Relaxed structures: VSnO2

In VSnO2, every Sn atom was replaced by Si or Pb. Each began in the structure of VSnO2, and the atoms and the lattice relaxed within its symmetry.

VSnO2 (R-3m), spin-polarized, relaxed in LDA+U (GPAW):
{"group": "R-3m", "cell": {"a": 3.059, "c": 19.658}, "sites": [["O", "6c", 0, 0, 0.1153], ["Sn", "3a", 0, 0, 0], ["V", "3b", 0, 0, 0.5]]}

VSiO2 (R-3m), unstable to distortion according to a learned potential, relaxed in LDA+U (GPAW):
{"group": "R-3m", "cell": {"a": 2.672, "c": 18.331}, "sites": [["O", "6c", 0, 0, 0.0975], ["Si", "3a", 0, 0, 0], ["V", "3b", 0, 0, 0.5]]}

VSiO2 (R-3m), unstable to distortion according to a learned potential, relaxed in r2SCAN+rVV10 (our DFT code):
{"group": "R-3m", "cell": {"a": 2.687, "c": 18.342}, "sites": [["O", "6c", 0, 0, 0.0977], ["Si", "3a", 0, 0, 0], ["V", "3b", 0, 0, 0.5]]}

VPbO2 (R-3m), spin-polarized, relaxed in LDA+U (GPAW):
{"group": "R-3m", "cell": {"a": 3.1, "c": 20.232}, "sites": [["O", "6c", 0, 0, 0.1178], ["Pb", "3a", 0, 0, 0], ["V", "3b", 0, 0, 0.5]]}

VPbO2 (R-3m), spin-polarized, relaxed in r2SCAN+rVV10 (our DFT code):
{"group": "R-3m", "cell": {"a": 3.104, "c": 20.607}, "sites": [["O", "6c", 0, 0, 0.1191], ["Pb", "3a", 0, 0, 0], ["V", "3b", 0, 0, 0.5]]}
